Tetragonal Co2Cu2Al3 from first principles

The starting structure is that of Al (Fm-3m), with 2/7 of the Al replaced by Cu and 2/7 of the Al replaced by Co in one ordered arrangement.

How was it computed?
We optimised the atoms and lattice with plane-wave r2SCAN in our DFT code, keeping the symmetry. For comparison we relaxed it with the hybrid HSE06 (our DFT code) and PBEsol (our DFT code).

Computing times, on virtual CPUs of a shared AMD EPYC server
Method | k-points | One run
r2SCAN (our DFT code) | 13×13×13 | 2.8 min on 2 CPUs
r2SCAN (VASP) | 13×13×13 | not given
PBEsol (our DFT code) | 13×13×13 | 2.7 min on 1 CPU
MS-B86bl (VASP) | 13×13×13 | not given
r2SCAN+rVV10 (our DFT code) | 13×13×13 | 1.8 min on 2 CPUs
HSE06 (our DFT code) | 11×11×11 | 1.7 min on 16 CPUs
PBEsol+DMFT (w2dynamics) | 12×12×12 | not given
One run is the wall time to compute the 7-atom cell from scratch, at fixed geometry with those k-points, plus any analysis of its bands, orbitals and charges, which differs between methods. DMFT's k-points and times are for primitive cells, which can have fewer atoms, and one run covers its bands and all the iterations of its loop.

r2SCAN tends to overstate a metal's moments. HSE06 tends to make a metal's bands too wide and its moments too large, so a GGA is often nearer to measurement. The density of states is a broadened average over interpolated bands, and can be 20% or more from the value at the Fermi level itself. The spins were started parallel, and another order may lie lower.

Where are the atoms?
The crystal is tetragonal (I4mm). Its primitive cell in JSON:
{"lattice_angstrom": [[0.0, -2.9128, 0.0], [-2.9128, 0.0, 0.0], [1.4564, -1.4564, -9.8688]], "species": ["Al", "Al", "Al", "Co", "Co", "Cu", "Cu"], "fractional": [[0.0003, 0.9997, 0.9995], [0.8621, 0.1379, 0.2759], [0.7067, 0.2933, 0.5866], [0.4287, 0.5713, 0.1427], [0.1448, 0.8552, 0.7104], [0.2852, 0.7148, 0.4295], [0.5723, 0.4277, 0.8554]]}

What does the calculation predict?
Property | Method and value
Formation energy (eV/atom) | r2SCAN gives −0.301, PBEsol gives −0.341
Spin moment per atom (μB) | r2SCAN gives 0.18, HSE06 gives 0.37, PBEsol gives 0.03
Volume per atom (Å³) | r2SCAN gives 11.96, PBEsol gives 11.82
Density of states at E_F (states/eV per atom) | r2SCAN gives 0.42, HSE06 gives 0.19, PBEsol gives 0.44

It has no band gap in r2SCAN. It has none in HSE06 either. The force field EAM has no result, as it relaxes the crystal to another structure. Dynamical mean-field theory (PBEsol+DMFT in w2dynamics; U = 7.3 eV and J = 0.88 eV on Co d) describes the paramagnet at 600 K. Such results depend on U and J. The paramagnet is a Fermi liquid. It has a mass enhancement of 1.5 and no large unscreened d moment.

What is known of its stability?
At 0 K, the machine-learned potential PET-OMat-S finds no imaginary vibration in a supercell of 28 atoms.